Crystal record: Hf6C3N (C2)

Hf6C3N was modelled from Zr3N2 (Immm) by replacing 75% of the N by C in an ordered pattern, then replacing Zr by Hf.

Method
r2SCAN: meta-GGA DFT (our DFT code), gave the structure
PBEsol: plane-wave DFT (our DFT code), relaxed for itself
PET-OMAD-S: machine-learned potential, relaxed for itself
SOGGA: plane-wave DFT (VASP), relaxed for itself

Computing times, on virtual CPUs of a shared AMD EPYC server
Method | k-points | One run
r2SCAN (our DFT code) | 6×6×6 | 3.3 min on 1 CPU
r2SCAN (VASP) | 6×6×6 | not given
PBEsol (our DFT code) | 6×6×6 | 2.2 min on 1 CPU
SOGGA (VASP) | 6×6×6 | not given
r2SCAN+SOC (our DFT code) | 6×6×6 | 6.5 min on 2 CPUs
HSE06 (our DFT code) | 6×6×6 | 3.9 min on 12 CPUs
PET-OMAD-S | n/a | under 1 s on 1 CPU
One run is the wall time to compute the 10-atom cell from scratch, at fixed geometry with those k-points, plus any analysis of its bands, orbitals and charges, which differs between methods.

The formation energy's elemental references include diamond-cubic C. SOGGA is a GGA for solids, which keeps the gradient expansion to second order. The density of states is a broadened average over interpolated bands, and can be 20% or more from the value at the Fermi level itself.

Structure
data_Hf6C3N
_symmetry_space_group_name_H-M 'C2'
_symmetry_Int_Tables_number 5
_cell_length_a 5.618
_cell_length_b 9.834
_cell_length_c 5.616
_cell_angle_alpha 90
_cell_angle_beta 108.64
_cell_angle_gamma 90
loop_
_atom_site_label
_atom_site_fract_x
_atom_site_fract_y
_atom_site_fract_z
N1 0 0.9175 0.5
C1 0 0.4154 0
C2 0 0.5846 0.5
C3 0 0.0839 0
Hf1 0.2498 0.2498 0.2492
Hf2 0.2494 0.0701 0.7493
Hf3 0.2504 0.4294 0.7494

Properties
Formation energy (eV/atom): r2SCAN gives −1.090, PBEsol gives −1.020, PET-OMAD-S gives −1.057, SOGGA gives −1.051
Volume per atom (Å³): r2SCAN gives 14.70, PBEsol gives 14.40, PET-OMAD-S gives 14.46, SOGGA gives 14.29
Bulk modulus (GPa): PET-OMAD-S gives 174
Density of states at E_F (states/eV per atom): r2SCAN gives 0.38, PBEsol gives 0.41, SOGGA gives 0.41

It has no band gap in r2SCAN, and the states at the Fermi level are mainly Hf d. It has none in HSE06 either.

Stability
At 0 K, PET-OMAD-S finds no imaginary vibration in a supercell of 80 atoms.